Relaxed structures: YSc2AlN4

Biaxial strain was applied to YSc2AlN4 in the (10-10) plane. Positive strain is tensile. The atoms and the rest of the lattice relaxed, so that the only stress is the imposed one.

YSc2AlN4 (R-3m), relaxed in HSE06:
{"group": "R-3m", "cell": {"a": 3.18, "c": 30.997}, "sites": [["Al", "3b", 0, 0, 0.5], ["N", "6c", 0, 0, 0.1305], ["N", "6c", 0, 0, 0.3805], ["Sc", "6c", 0, 0, 0.2442], ["Y", "3a", 0, 0, 0]]}

YSc2AlN4 (R-3m), relaxed in r2SCAN+D3(BJ)-ATM:
{"group": "R-3m", "cell": {"a": 3.179, "c": 31.018}, "sites": [["Al", "3b", 0, 0, 0.5], ["N", "6c", 0, 0, 0.1306], ["N", "6c", 0, 0, 0.3806], ["Sc", "6c", 0, 0, 0.2442], ["Y", "3a", 0, 0, 0]]}

YSc2AlN4 (R-3m), -1.6% biaxial strain in the (10-10) plane, relaxed in HSE06:
{"group": "C2/m", "cell": {"a": 5.566, "b": 3.129, "c": 10.321, "beta": 99.91}, "sites": [["Al", "2d", 0, 0.5, 0.5], ["N", "4i", 0.1235, 0.5, 0.8581], ["N", "4i", 0.1241, 0, 0.3916], ["Sc", "4i", 0.2488, 0, 0.7323], ["Y", "2a", 0, 0, 0]]}

YSc2AlN4 (R-3m), -1.6% biaxial strain in the (10-10) plane, relaxed in PBEsol:
{"group": "C2/m", "cell": {"a": 5.55, "b": 3.121, "c": 10.289, "beta": 100.02}, "sites": [["Al", "2d", 0, 0.5, 0.5], ["N", "4i", 0.1231, 0.5, 0.8577], ["N", "4i", 0.1246, 0, 0.3915], ["Sc", "4i", 0.2485, 0, 0.7323], ["Y", "2a", 0, 0, 0]]}

YSc2AlN4 (R-3m), -1.6% biaxial strain in the (10-10) plane, relaxed in r2SCAN:
{"group": "C2/m", "cell": {"a": 5.579, "b": 3.136, "c": 10.353, "beta": 99.92}, "sites": [["Al", "2d", 0, 0.5, 0.5], ["N", "4i", 0.1235, 0.5, 0.8578], ["N", "4i", 0.124, 0, 0.392], ["Sc", "4i", 0.2489, 0, 0.7322], ["Y", "2a", 0, 0, 0]]}

YSc2AlN4 (R-3m), -1.6% biaxial strain in the (10-10) plane, relaxed in r2SCAN+D3(BJ)-ATM:
{"group": "C2/m", "cell": {"a": 5.565, "b": 3.128, "c": 10.329, "beta": 99.95}, "sites": [["Al", "2d", 0, 0.5, 0.5], ["N", "4i", 0.1234, 0.5, 0.8577], ["N", "4i", 0.1243, 0, 0.3921], ["Sc", "4i", 0.2487, 0, 0.7321], ["Y", "2a", 0, 0, 0]]}

YSc2AlN4 (R-3m), -0.8% biaxial strain in the (10-10) plane, relaxed in HSE06:
{"group": "C2/m", "cell": {"a": 5.536, "b": 3.154, "c": 10.407, "beta": 99.98}, "sites": [["Al", "2d", 0, 0.5, 0.5], ["N", "4i", 0.1216, 0.5, 0.8582], ["N", "4i", 0.1272, 0, 0.3916], ["Sc", "4i", 0.2466, 0, 0.7325], ["Y", "2a", 0, 0, 0]]}

YSc2AlN4 (R-3m), -0.8% biaxial strain in the (10-10) plane, relaxed in PBEsol:
{"group": "C2/m", "cell": {"a": 5.521, "b": 3.146, "c": 10.373, "beta": 100.04}, "sites": [["Al", "2d", 0, 0.5, 0.5], ["N", "4i", 0.1213, 0.5, 0.8579], ["N", "4i", 0.1275, 0, 0.3914], ["Sc", "4i", 0.2465, 0, 0.7326], ["Y", "2a", 0, 0, 0]]}

YSc2AlN4 (R-3m), -0.8% biaxial strain in the (10-10) plane, relaxed in r2SCAN:
{"group": "C2/m", "cell": {"a": 5.549, "b": 3.161, "c": 10.439, "beta": 99.98}, "sites": [["Al", "2d", 0, 0.5, 0.5], ["N", "4i", 0.1215, 0.5, 0.858], ["N", "4i", 0.1272, 0, 0.3919], ["Sc", "4i", 0.2466, 0, 0.7324], ["Y", "2a", 0, 0, 0]]}

YSc2AlN4 (R-3m), -0.8% biaxial strain in the (10-10) plane, relaxed in r2SCAN+D3(BJ)-ATM:
{"group": "C2/m", "cell": {"a": 5.534, "b": 3.153, "c": 10.415, "beta": 99.99}, "sites": [["Al", "2d", 0, 0.5, 0.5], ["N", "4i", 0.1214, 0.5, 0.8579], ["N", "4i", 0.1274, 0, 0.392], ["Sc", "4i", 0.2465, 0, 0.7323], ["Y", "2a", 0, 0, 0]]}

YSc2AlN4 (R-3m), +0.8% biaxial strain in the (10-10) plane, relaxed in HSE06:
{"group": "C2/m", "cell": {"a": 5.48, "b": 3.205, "c": 10.583, "beta": 100.21}, "sites": [["Al", "2d", 0, 0.5, 0.5], ["N", "4i", 0.1173, 0.5, 0.8586], ["N", "4i", 0.134, 0, 0.3913], ["Sc", "4i", 0.2416, 0, 0.733], ["Y", "2a", 0, 0, 0]]}

YSc2AlN4 (R-3m), +0.8% biaxial strain in the (10-10) plane, relaxed in PBEsol:
{"group": "C2/m", "cell": {"a": 5.466, "b": 3.197, "c": 10.545, "beta": 100.16}, "sites": [["Al", "2d", 0, 0.5, 0.5], ["N", "4i", 0.1174, 0.5, 0.8583], ["N", "4i", 0.1335, 0, 0.3911], ["Sc", "4i", 0.2419, 0, 0.733], ["Y", "2a", 0, 0, 0]]}

YSc2AlN4 (R-3m), +0.8% biaxial strain in the (10-10) plane, relaxed in r2SCAN:
{"group": "C2/m", "cell": {"a": 5.492, "b": 3.212, "c": 10.615, "beta": 100.19}, "sites": [["Al", "2d", 0, 0.5, 0.5], ["N", "4i", 0.1172, 0.5, 0.8584], ["N", "4i", 0.1342, 0, 0.3917], ["Sc", "4i", 0.2415, 0, 0.7328], ["Y", "2a", 0, 0, 0]]}

YSc2AlN4 (R-3m), +0.8% biaxial strain in the (10-10) plane, relaxed in r2SCAN+D3(BJ)-ATM:
{"group": "C2/m", "cell": {"a": 5.478, "b": 3.204, "c": 10.589, "beta": 100.17}, "sites": [["Al", "2d", 0, 0.5, 0.5], ["N", "4i", 0.1172, 0.5, 0.8583], ["N", "4i", 0.1341, 0, 0.3918], ["Sc", "4i", 0.2416, 0, 0.7327], ["Y", "2a", 0, 0, 0]]}

YSc2AlN4 (R-3m), +1.6% biaxial strain in the (10-10) plane, relaxed in HSE06:
{"group": "C2/m", "cell": {"a": 5.454, "b": 3.23, "c": 10.672, "beta": 100.39}, "sites": [["Al", "2d", 0, 0.5, 0.5], ["N", "4i", 0.115, 0.5, 0.8588], ["N", "4i", 0.1376, 0, 0.3911], ["Sc", "4i", 0.2388, 0, 0.7332], ["Y", "2a", 0, 0, 0]]}

YSc2AlN4 (R-3m), +1.6% biaxial strain in the (10-10) plane, relaxed in PBEsol:
{"group": "C2/m", "cell": {"a": 5.441, "b": 3.222, "c": 10.632, "beta": 100.28}, "sites": [["Al", "2d", 0, 0.5, 0.5], ["N", "4i", 0.1153, 0.5, 0.8586], ["N", "4i", 0.1368, 0, 0.3909], ["Sc", "4i", 0.2393, 0, 0.7333], ["Y", "2a", 0, 0, 0]]}

YSc2AlN4 (R-3m), +1.6% biaxial strain in the (10-10) plane, relaxed in r2SCAN:
{"group": "C2/m", "cell": {"a": 5.466, "b": 3.238, "c": 10.704, "beta": 100.36}, "sites": [["Al", "2d", 0, 0.5, 0.5], ["N", "4i", 0.1149, 0.5, 0.8586], ["N", "4i", 0.1379, 0, 0.3915], ["Sc", "4i", 0.2387, 0, 0.7331], ["Y", "2a", 0, 0, 0]]}

YSc2AlN4 (R-3m), +1.6% biaxial strain in the (10-10) plane, relaxed in r2SCAN+D3(BJ)-ATM:
{"group": "C2/m", "cell": {"a": 5.452, "b": 3.23, "c": 10.677, "beta": 100.31}, "sites": [["Al", "2d", 0, 0.5, 0.5], ["N", "4i", 0.115, 0.5, 0.8585], ["N", "4i", 0.1376, 0, 0.3916], ["Sc", "4i", 0.2389, 0, 0.733], ["Y", "2a", 0, 0, 0]]}

YSc2AlN4 (R-3m), +1.6% biaxial strain in the (10-10) plane, other dimensions held, relaxed in HSE06:
{"group": "C2/m", "cell": {"a": 5.507, "b": 3.23, "c": 10.657, "beta": 99.92}, "sites": [["Al", "2d", 0, 0.5, 0.5], ["N", "4i", 0.1172, 0.5, 0.8589], ["N", "4i", 0.1341, 0, 0.391], ["Sc", "4i", 0.2417, 0, 0.7333], ["Y", "2a", 0, 0, 0]]}

YSc2AlN4 (R-3m), +1.6% biaxial strain in the (10-10) plane, other dimensions held, relaxed in PBEsol:
{"group": "C2/m", "cell": {"a": 5.493, "b": 3.222, "c": 10.621, "beta": 99.93}, "sites": [["Al", "2d", 0, 0.5, 0.5], ["N", "4i", 0.1172, 0.5, 0.8587], ["N", "4i", 0.1337, 0, 0.3908], ["Sc", "4i", 0.2418, 0, 0.7333], ["Y", "2a", 0, 0, 0]]}

YSc2AlN4 (R-3m), +1.6% biaxial strain in the (10-10) plane, other dimensions held, relaxed in r2SCAN:
{"group": "C2/m", "cell": {"a": 5.52, "b": 3.238, "c": 10.689, "beta": 99.91}, "sites": [["Al", "2d", 0, 0.5, 0.5], ["N", "4i", 0.1171, 0.5, 0.8587], ["N", "4i", 0.1343, 0, 0.3914], ["Sc", "4i", 0.2416, 0, 0.7331], ["Y", "2a", 0, 0, 0]]}

YSc2AlN4 (R-3m), +1.6% biaxial strain in the (10-10) plane, other dimensions held, relaxed in r2SCAN+D3(BJ)-ATM:
{"group": "C2/m", "cell": {"a": 5.506, "b": 3.23, "c": 10.664, "beta": 99.91}, "sites": [["Al", "2d", 0, 0.5, 0.5], ["N", "4i", 0.1171, 0.5, 0.8586], ["N", "4i", 0.1342, 0, 0.3915], ["Sc", "4i", 0.2416, 0, 0.733], ["Y", "2a", 0, 0, 0]]}
